Relaxed structures: Fe2HfSi2

Biaxial strain was applied to Fe2HfSi2 in the (100) plane. Positive strain is tensile. Indices refer to the conventional cell of the ordered crystal (Pbcm). The atoms and the rest of the lattice relaxed, so that the only stress is the imposed one.

Fe2HfSi2 (Pbcm), spin-polarized, relaxed in PBE (VASP):
{"group": "Pbcm", "cell": {"a": 7.431, "b": 7.031, "c": 5.016}, "sites": [["Fe", "4c", 0.3902, 0.75, 0], ["Fe", "4d", 0.1085, 0.0172, 0.75], ["Hf", "4d", 0.2482, 0.0936, 0.25], ["Si", "4c", 0.0567, 0.75, 0], ["Si", "4d", 0.4145, 0.049, 0.75]]}

Fe2HfSi2 (Pbcm), -1.5% biaxial strain in the (100) plane, spin-polarized, relaxed in PBE (VASP):
{"group": "Pbcm", "cell": {"a": 7.499, "b": 6.926, "c": 4.941}, "sites": [["Fe", "4c", 0.3882, 0.75, 0], ["Fe", "4d", 0.1113, 0.0181, 0.75], ["Hf", "4d", 0.2482, 0.093, 0.25], ["Si", "4c", 0.0555, 0.75, 0], ["Si", "4d", 0.416, 0.0489, 0.75]]}

Fe2HfSi2 (Pbcm), -3% biaxial strain in the (100) plane, spin-polarized, relaxed in PBE (VASP):
{"group": "Pbcm", "cell": {"a": 7.58, "b": 6.821, "c": 4.866}, "sites": [["Fe", "4c", 0.3855, 0.75, 0], ["Fe", "4d", 0.1154, 0.0188, 0.75], ["Hf", "4d", 0.248, 0.0928, 0.25], ["Si", "4c", 0.0537, 0.75, 0], ["Si", "4d", 0.4182, 0.0493, 0.75]]}

Fe2HfSi2 (Pbcm), -4.5% biaxial strain in the (100) plane, spin-polarized, relaxed in PBE (VASP):
{"group": "Pbcm", "cell": {"a": 7.674, "b": 6.715, "c": 4.791}, "sites": [["Fe", "4c", 0.3827, 0.75, 0], ["Fe", "4d", 0.1197, 0.019, 0.75], ["Hf", "4d", 0.2478, 0.0922, 0.25], ["Si", "4c", 0.0513, 0.75, 0], ["Si", "4d", 0.4205, 0.05, 0.75]]}

Fe2HfSi2 (Pbcm), -4.5% biaxial strain in the (100) plane, other dimensions held, spin-polarized, relaxed in PBE (VASP):
{"group": "Pbcm", "cell": {"a": 7.431, "b": 6.715, "c": 4.791}, "sites": [["Fe", "4c", 0.3838, 0.75, 0], ["Fe", "4d", 0.1151, 0.0193, 0.75], ["Hf", "4d", 0.2483, 0.0933, 0.25], ["Si", "4c", 0.0551, 0.75, 0], ["Si", "4d", 0.4189, 0.0494, 0.75]]}
